Relaxed structures: LiSrP

In LiSrP, every Sr atom was replaced by Be or Ca. Each began in the structure of LiSrP, and the atoms and the lattice relaxed within its symmetry.

LiSrP (P-6m2), relaxed in MS2 (GPAW):
{"group": "P-6m2", "cell": {"a": 4.273, "c": 4.241}, "sites": [["Li", "1a", 0, 0, 0], ["P", "1e", "2/3", "1/3", 0], ["Sr", "1d", "1/3", "2/3", 0.5]]}

LiBeP (P-6m2), unstable to distortion according to a learned potential, relaxed in r2SCAN (VASP):
{"group": "P-6m2", "cell": {"a": 3.809, "c": 2.99}, "sites": [["Be", "1d", "1/3", "2/3", 0.5], ["Li", "1a", 0, 0, 0], ["P", "1e", "2/3", "1/3", 0]]}

LiBeP (P-6m2), unstable to distortion according to a learned potential, relaxed in PBEsol (Quantum ESPRESSO):
{"group": "P-6m2", "cell": {"a": 3.782, "c": 2.935}, "sites": [["Be", "1d", "1/3", "2/3", 0.5], ["Li", "1a", 0, 0, 0], ["P", "1e", "2/3", "1/3", 0]]}

LiBeP (P-6m2), unstable to distortion according to a learned potential, relaxed in MS2 (GPAW):
{"group": "P-6m2", "cell": {"a": 3.803, "c": 2.993}, "sites": [["Be", "1d", "1/3", "2/3", 0.5], ["Li", "1a", 0, 0, 0], ["P", "1e", "2/3", "1/3", 0]]}

LiCaP (P-6m2), relaxed in PBEsol (Quantum ESPRESSO):
{"group": "P-6m2", "cell": {"a": 4.118, "c": 3.948}, "sites": [["Ca", "1d", "1/3", "2/3", 0.5], ["Li", "1a", 0, 0, 0], ["P", "1e", "2/3", "1/3", 0]]}

LiCaP (P-6m2), relaxed in MS2 (GPAW):
{"group": "P-6m2", "cell": {"a": 4.145, "c": 3.999}, "sites": [["Ca", "1d", "1/3", "2/3", 0.5], ["Li", "1a", 0, 0, 0], ["P", "1e", "2/3", "1/3", 0]]}

LiCaP (P-6m2), held on the lattice of LiSrP, relaxed in r2SCAN (VASP):
{"group": "P-6m2", "cell": {"a": 4.282, "c": 4.249}, "sites": [["Ca", "1d", "1/3", "2/3", 0.5], ["Li", "1a", 0, 0, 0], ["P", "1e", "2/3", "1/3", 0]]}

LiCaP (P-6m2), held on the lattice of LiSrP, relaxed in PBEsol (Quantum ESPRESSO):
{"group": "P-6m2", "cell": {"a": 4.245, "c": 4.19}, "sites": [["Ca", "1d", "1/3", "2/3", 0.5], ["Li", "1a", 0, 0, 0], ["P", "1e", "2/3", "1/3", 0]]}

LiCaP (P-6m2), held on the lattice of LiSrP, relaxed in MS2 (GPAW):
{"group": "P-6m2", "cell": {"a": 4.273, "c": 4.24}, "sites": [["Ca", "1d", "1/3", "2/3", 0.5], ["Li", "1a", 0, 0, 0], ["P", "1e", "2/3", "1/3", 0]]}
